Zr2MoRh3 (R-3m)

The starting structure is that of Zr2MoCo3 (R-3m), with Co replaced by Rh.

PBE: plane-wave DFT (Quantum ESPRESSO), gave the structure
PET-OMat-S: machine-learned potential, relaxed for itself

Computing times, on virtual CPUs of a shared server
Method | k-points | One run
PBE (Quantum ESPRESSO) | 9×9×9 | 1.7 min on 6 CPUs
r2SCAN (VASP) | 9×9×9 | not given
PET-OMat-S | n/a | under 1 s on 1 CPU
One run is the wall time to compute the 6-atom cell from scratch, at fixed geometry with those k-points, plus any analysis of its bands, orbitals and charges, which differs between methods.

The density of states is a broadened average over interpolated bands, and can be 20% or more from the value at the Fermi level itself.

The crystal is trigonal (R-3m). Its primitive cell in POSCAR format:
Zr2MoRh3
1.0
-2.6722 1.5428 4.1326
0 -3.0856 4.1326
2.6722 1.5428 4.1326
Zr Mo Rh
2 1 3
Direct
0.6277 0.6277 0.6277
0.3723 0.3723 0.3723
0 0 0
0 0.5 0
0.5 0 0
0 0 0.5

Method | Formation energy (eV/atom) | Volume per atom (Å³) | Bulk modulus (GPa) | Density of states at E_F (states/eV per atom)
PBE | −0.538 | 17.04 | n/a | 0.90
PET-OMat-S | −0.520 | 17.02 | 191 | n/a

It has no band gap in PBE, and the states at the Fermi level are mainly Zr d and Rh d.

At 0 K, PET-OMat-S finds a vibration that is very soft or unstable.